Relaxed structures: SnSiO4

In SnSiO4, every Sn atom was replaced by Ge or Hf. Each began in the structure of SnSiO4, and the atoms and the lattice relaxed within its symmetry.

SnSiO4 (Ima2), unstable to distortion according to a learned potential, relaxed in r2SCAN (VASP):
{"group": "Ima2", "cell": {"a": 5.528, "b": 9.48, "c": 10.794}, "sites": [["O", "4a", 0, 0, 0.3416], ["O", "4a", 0, 0, 0.7054], ["O", "4b", 0.25, 0.1783, 0.4764], ["O", "4b", 0.25, 0.1956, 0.23], ["Si", "4b", 0.25, 0.091, 0.3468], ["Sn", "4b", 0.25, 0.1245, 0.6497]]}

GeSiO4 (Ima2), unstable to distortion according to a learned potential, relaxed in r2SCAN (VASP):
{"group": "Ima2", "cell": {"a": 5.388, "b": 9.244, "c": 9.761}, "sites": [["Ge", "4b", 0.25, 0.5986, 0.6663], ["O", "4a", 0, 0, 0.2259], ["O", "4a", 0, 0, 0.794], ["O", "4b", 0.25, 0.6288, 0.4918], ["O", "4b", 0.25, 0.734, 0.2415], ["Si", "4b", 0.25, 0.5889, 0.3305]]}

HfSiO4 (Ima2), unstable to distortion according to a learned potential, relaxed in r2SCAN (VASP):
{"group": "Ima2", "cell": {"a": 5.539, "b": 10.029, "c": 10.74}, "sites": [["Hf", "4b", 0.25, 0.1184, 0.662], ["O", "4a", 0, 0, 0.3095], ["O", "4a", 0, 0, 0.713], ["O", "4b", 0.25, 0.1267, 0.4818], ["O", "4b", 0.25, 0.2107, 0.247], ["Si", "4b", 0.25, 0.0818, 0.3367]]}

GeSiO4 (Ima2), held on the lattice of SnSiO4, relaxed in r2SCAN (VASP):
{"group": "Ima2", "cell": {"a": 5.528, "b": 9.471, "c": 10.803}, "sites": [["Ge", "4b", 0.25, 0.6083, 0.6529], ["O", "4a", 0, 0, 0.1896], ["O", "4a", 0, 0, 0.8229], ["O", "4b", 0.25, 0.6485, 0.4916], ["O", "4b", 0.25, 0.7347, 0.2483], ["Si", "4b", 0.25, 0.5956, 0.3447]]}
